Cd2As2O7 (Fd-3m)

Cd2As2O7 was built from Cd2Sb2O7 (Fd-3m) by replacing Sb by As.

Method
VASP relaxed the cell in PBEsol, with PBE PAW potentials (O, As, Cd), a 520 eV cutoff, Gaussian smearing of 0.1 eV. A copy was also relaxed with the machine-learned potential MACE-MPA-0.

Computing times, on virtual CPUs of a shared server
Method | k-points | One run
PBEsol (VASP) | 6×6×6 | 2.7 min on 2 CPUs
MACE-MPA-0 | n/a | under 1 s on 1 CPU
One run is the wall time to compute the 22-atom cell from scratch, at fixed geometry with those k-points, plus any analysis of its bands, orbitals and charges, which differs between methods.

The density of states is a broadened average over interpolated bands, and can be 20% or more from the value at the Fermi level itself. The orbitals' densities at the program's own Fermi level add up to more than the PBEsol density of states. Two such values in three are over 10% too low, and some by half. A review of the runs doubts the density of states, as the average over energy may be centred away from the program's own Fermi level.

Properties
Property | PBEsol | MACE-MPA-0
Formation energy (eV/atom) | −1.248 | −1.293
Volume per atom (Å³) | 10.83 | 11.22
Bulk modulus (GPa) | n/a | 179
Density of states within 0.4 eV of E_F (states/eV per atom) | 0.08 | n/a

It has no band gap in PBEsol.

Experiment
A sample of this composition has been made, with a cell that fits C2/m (Weil, 2001).

Stability
At 0 K, MACE-MPA-0 finds no imaginary vibration at the zone centre.

Structure
The crystal is cubic, Fd-3m (No. 227, origin choice 1), with a = 9.842 Å. Its sites are O 48f (0, 0, 0.195), 8b (0, 0, 1/2); Cd 16d (0.125, 0.125, 0.625); As 16c (0.125, 0.125, 0.125).